Relaxed structures: Mn2Pd3Au3

In Mn2Pd3Au3, every Pd atom was replaced by Li, Co, Ni or Pt. Each began in the structure of Mn2Pd3Au3, and the atoms and the lattice relaxed within its symmetry.

Mn2Pd3Au3 (Pmmm), spin-polarized, relaxed in PBEsol (our DFT code):
{"group": "Pmmm", "cell": {"a": 3.963, "b": 3.993, "c": 7.718}, "sites": [["Au", "1g", 0, 0.5, 0.5], ["Au", "2t", 0.5, 0.5, 0.2461], ["Mn", "2q", 0, 0, 0.2421], ["Pd", "1b", 0.5, 0, 0], ["Pd", "1d", 0.5, 0, 0.5], ["Pd", "1e", 0, 0.5, 0]]}

Mn2Pd3Au3 (Pmmm), spin-polarized, relaxed in SOGGA11 (VASP):
{"group": "Pmmm", "cell": {"a": 4.033, "b": 4.079, "c": 7.811}, "sites": [["Au", "1g", 0, 0.5, 0.5], ["Au", "2t", 0.5, 0.5, 0.2466], ["Mn", "2q", 0, 0, 0.2427], ["Pd", "1b", 0.5, 0, 0], ["Pd", "1d", 0.5, 0, 0.5], ["Pd", "1e", 0, 0.5, 0]]}

Mn2Pd3Au3 (Pmmm), spin-polarized, relaxed in r2SCAN (our DFT code):
{"group": "Pmmm", "cell": {"a": 4.011, "b": 4.057, "c": 7.768}, "sites": [["Au", "1g", 0, 0.5, 0.5], ["Au", "2t", 0.5, 0.5, 0.2458], ["Mn", "2q", 0, 0, 0.2415], ["Pd", "1b", 0.5, 0, 0], ["Pd", "1d", 0.5, 0, 0.5], ["Pd", "1e", 0, 0.5, 0]]}

Mn2Pd3Au3 (Pmmm), spin-polarized, relaxed in HSE06 (our DFT code):
{"group": "Pmmm", "cell": {"a": 4.029, "b": 4.101, "c": 7.775}, "sites": [["Au", "1g", 0, 0.5, 0.5], ["Au", "2t", 0.5, 0.5, 0.246], ["Mn", "2q", 0, 0, 0.2408], ["Pd", "1b", 0.5, 0, 0], ["Pd", "1d", 0.5, 0, 0.5], ["Pd", "1e", 0, 0.5, 0]]}

Mn2Pd3Au3 (Pmmm), spin-polarized, relaxed in HISS (our DFT code):
{"group": "Pmmm", "cell": {"a": 4.035, "b": 4.118, "c": 7.763}, "sites": [["Au", "1g", 0, 0.5, 0.5], ["Au", "2t", 0.5, 0.5, 0.246], ["Mn", "2q", 0, 0, 0.2404], ["Pd", "1b", 0.5, 0, 0], ["Pd", "1d", 0.5, 0, 0.5], ["Pd", "1e", 0, 0.5, 0]]}

Mn2Li3Au3 (Pmmm), spin-polarized, not the ground state, relaxed in SOGGA11 (VASP) (doubtful: it relaxed to a cell whose proportions differ from the given one's by over 8%):
{"group": "Pmmm", "cell": {"a": 3.512, "b": 4.119, "c": 8.348}, "sites": [["Au", "1d", 0.5, 0, 0.5], ["Au", "2t", 0.5, 0.5, 0.2427], ["Li", "1b", 0.5, 0, 0], ["Li", "1e", 0, 0.5, 0], ["Li", "1g", 0, 0.5, 0.5], ["Mn", "2q", 0, 0, 0.2495]]}

Mn2Li3Au3 (Pmmm), spin-polarized, not the ground state, relaxed in r2SCAN (our DFT code):
{"group": "Pmmm", "cell": {"a": 3.275, "b": 4.311, "c": 9.037}, "sites": [["Au", "1d", 0.5, 0, 0.5], ["Au", "2t", 0.5, 0.5, 0.233], ["Li", "1b", 0.5, 0, 0], ["Li", "1e", 0, 0.5, 0], ["Li", "1g", 0, 0.5, 0.5], ["Mn", "2q", 0, 0, 0.2594]]}

Mn2Li3Au3 (Pmmm), spin-polarized, not the ground state, relaxed in HSE06 (our DFT code):
{"group": "Pmmm", "cell": {"a": 3.42, "b": 4.31, "c": 8.988}, "sites": [["Au", "1d", 0.5, 0, 0.5], ["Au", "2t", 0.5, 0.5, 0.2346], ["Li", "1b", 0.5, 0, 0], ["Li", "1e", 0, 0.5, 0], ["Li", "1g", 0, 0.5, 0.5], ["Mn", "2q", 0, 0, 0.2603]]}

Mn2Li3Au3 (Pmmm), spin-polarized, not the ground state, relaxed in HISS (our DFT code):
{"group": "Pmmm", "cell": {"a": 3.418, "b": 4.351, "c": 9.034}, "sites": [["Au", "1d", 0.5, 0, 0.5], ["Au", "2t", 0.5, 0.5, 0.2355], ["Li", "1b", 0.5, 0, 0], ["Li", "1e", 0, 0.5, 0], ["Li", "1g", 0, 0.5, 0.5], ["Mn", "2q", 0, 0, 0.2608]]}

Mn2Co3Au3 (Pmmm), spin-polarized, relaxed in SOGGA11 (VASP):
{"group": "Pmmm", "cell": {"a": 3.862, "b": 3.89, "c": 7.685}, "sites": [["Au", "1g", 0, 0.5, 0.5], ["Au", "2t", 0.5, 0.5, 0.2407], ["Co", "1b", 0.5, 0, 0], ["Co", "1d", 0.5, 0, 0.5], ["Co", "1e", 0, 0.5, 0], ["Mn", "2q", 0, 0, 0.2381]]}

Mn2Co3Au3 (Pmmm), spin-polarized, relaxed in r2SCAN (our DFT code):
{"group": "Pmmm", "cell": {"a": 3.761, "b": 3.821, "c": 7.989}, "sites": [["Au", "1g", 0, 0.5, 0.5], ["Au", "2t", 0.5, 0.5, 0.2406], ["Co", "1b", 0.5, 0, 0], ["Co", "1d", 0.5, 0, 0.5], ["Co", "1e", 0, 0.5, 0], ["Mn", "2q", 0, 0, 0.2354]]}

Mn2Co3Au3 (Pmmm), spin-polarized, relaxed in HSE06 (our DFT code) (doubtful: it relaxed to a cell whose proportions differ from the given one's by over 8%):
{"group": "Pmmm", "cell": {"a": 3.804, "b": 3.833, "c": 8.333}, "sites": [["Au", "1d", 0.5, 0, 0.5], ["Au", "2t", 0.5, 0.5, 0.244], ["Co", "1b", 0.5, 0, 0], ["Co", "1e", 0, 0.5, 0], ["Co", "1g", 0, 0.5, 0.5], ["Mn", "2q", 0, 0, 0.2351]]}

Mn2Co3Au3 (Pmmm), spin-polarized, relaxed in HISS (our DFT code) (doubtful):
{"group": "Pmmm", "cell": {"a": 3.81, "b": 3.862, "c": 8.409}, "sites": [["Au", "1d", 0.5, 0, 0.5], ["Au", "2t", 0.5, 0.5, 0.2453], ["Co", "1b", 0.5, 0, 0], ["Co", "1e", 0, 0.5, 0], ["Co", "1g", 0, 0.5, 0.5], ["Mn", "2q", 0, 0, 0.2356]]}

Mn2Ni3Au3 (Pmmm), spin-polarized, relaxed in SOGGA11 (VASP):
{"group": "Pmmm", "cell": {"a": 3.897, "b": 3.912, "c": 7.636}, "sites": [["Au", "1d", 0.5, 0, 0.5], ["Au", "2t", 0.5, 0.5, 0.2396], ["Mn", "2q", 0, 0, 0.2366], ["Ni", "1b", 0.5, 0, 0], ["Ni", "1e", 0, 0.5, 0], ["Ni", "1g", 0, 0.5, 0.5]]}

Mn2Ni3Au3 (Pmmm), spin-polarized, relaxed in r2SCAN (our DFT code):
{"group": "Pmmm", "cell": {"a": 3.809, "b": 3.882, "c": 7.565}, "sites": [["Au", "1d", 0.5, 0, 0.5], ["Au", "2t", 0.5, 0.5, 0.2373], ["Mn", "2q", 0, 0, 0.2309], ["Ni", "1b", 0.5, 0, 0], ["Ni", "1e", 0, 0.5, 0], ["Ni", "1g", 0, 0.5, 0.5]]}

Mn2Ni3Au3 (Pmmm), spin-polarized, relaxed in HSE06 (our DFT code) (doubtful):
{"group": "Pmmm", "cell": {"a": 3.796, "b": 3.98, "c": 7.872}, "sites": [["Au", "1d", 0.5, 0, 0.5], ["Au", "2t", 0.5, 0.5, 0.2424], ["Mn", "2q", 0, 0, 0.2363], ["Ni", "1b", 0.5, 0, 0], ["Ni", "1e", 0, 0.5, 0], ["Ni", "1g", 0, 0.5, 0.5]]}

Mn2Ni3Au3 (Pmmm), spin-polarized, relaxed in HISS (our DFT code) (doubtful):
{"group": "Pmmm", "cell": {"a": 3.819, "b": 3.869, "c": 8.196}, "sites": [["Au", "1d", 0.5, 0, 0.5], ["Au", "2t", 0.5, 0.5, 0.2413], ["Mn", "2q", 0, 0, 0.2375], ["Ni", "1b", 0.5, 0, 0], ["Ni", "1e", 0, 0.5, 0], ["Ni", "1g", 0, 0.5, 0.5]]}

Mn2Pt3Au3 (Pmmm), spin-polarized, relaxed in SOGGA11 (VASP):
{"group": "Pmmm", "cell": {"a": 4.006, "b": 4.047, "c": 7.845}, "sites": [["Au", "1g", 0, 0.5, 0.5], ["Au", "2t", 0.5, 0.5, 0.2477], ["Mn", "2q", 0, 0, 0.2413], ["Pt", "1b", 0.5, 0, 0], ["Pt", "1d", 0.5, 0, 0.5], ["Pt", "1e", 0, 0.5, 0]]}

Mn2Pt3Au3 (Pmmm), spin-polarized, relaxed in r2SCAN (our DFT code):
{"group": "Pmmm", "cell": {"a": 4.007, "b": 4.051, "c": 7.828}, "sites": [["Au", "1g", 0, 0.5, 0.5], ["Au", "2t", 0.5, 0.5, 0.2479], ["Mn", "2q", 0, 0, 0.2414], ["Pt", "1b", 0.5, 0, 0], ["Pt", "1d", 0.5, 0, 0.5], ["Pt", "1e", 0, 0.5, 0]]}

Mn2Pt3Au3 (Pmmm), spin-polarized, relaxed in HSE06 (our DFT code):
{"group": "Pmmm", "cell": {"a": 4.003, "b": 4.071, "c": 7.876}, "sites": [["Au", "1g", 0, 0.5, 0.5], ["Au", "2t", 0.5, 0.5, 0.2477], ["Mn", "2q", 0, 0, 0.2411], ["Pt", "1b", 0.5, 0, 0], ["Pt", "1d", 0.5, 0, 0.5], ["Pt", "1e", 0, 0.5, 0]]}

Mn2Pt3Au3 (Pmmm), spin-polarized, relaxed in HISS (our DFT code):
{"group": "Pmmm", "cell": {"a": 4.006, "b": 4.067, "c": 7.883}, "sites": [["Au", "1g", 0, 0.5, 0.5], ["Au", "2t", 0.5, 0.5, 0.2477], ["Mn", "2q", 0, 0, 0.241], ["Pt", "1b", 0.5, 0, 0], ["Pt", "1d", 0.5, 0, 0.5], ["Pt", "1e", 0, 0.5, 0]]}

Mn2Co3Au3 (Pmmm), held on the lattice of Mn2Pd3Au3, spin-polarized, relaxed in PBEsol (our DFT code):
{"group": "Pmmm", "cell": {"a": 3.963, "b": 3.993, "c": 7.718}, "sites": [["Au", "1g", 0, 0.5, 0.5], ["Au", "2t", 0.5, 0.5, 0.2384], ["Co", "1b", 0.5, 0, 0], ["Co", "1d", 0.5, 0, 0.5], ["Co", "1e", 0, 0.5, 0], ["Mn", "2q", 0, 0, 0.2318]]}

Mn2Co3Au3 (Pmmm), held on the lattice of Mn2Pd3Au3, spin-polarized, relaxed in SOGGA11 (VASP):
{"group": "Pmmm", "cell": {"a": 4.033, "b": 4.079, "c": 7.811}, "sites": [["Au", "1g", 0, 0.5, 0.5], ["Au", "2t", 0.5, 0.5, 0.2412], ["Co", "1b", 0.5, 0, 0], ["Co", "1d", 0.5, 0, 0.5], ["Co", "1e", 0, 0.5, 0], ["Mn", "2q", 0, 0, 0.2385]]}

Mn2Co3Au3 (Pmmm), held on the lattice of Mn2Pd3Au3, spin-polarized, relaxed in r2SCAN (our DFT code):
{"group": "Pmmm", "cell": {"a": 4.011, "b": 4.057, "c": 7.768}, "sites": [["Au", "1g", 0, 0.5, 0.5], ["Au", "2t", 0.5, 0.5, 0.2397], ["Co", "1b", 0.5, 0, 0], ["Co", "1d", 0.5, 0, 0.5], ["Co", "1e", 0, 0.5, 0], ["Mn", "2q", 0, 0, 0.2347]]}
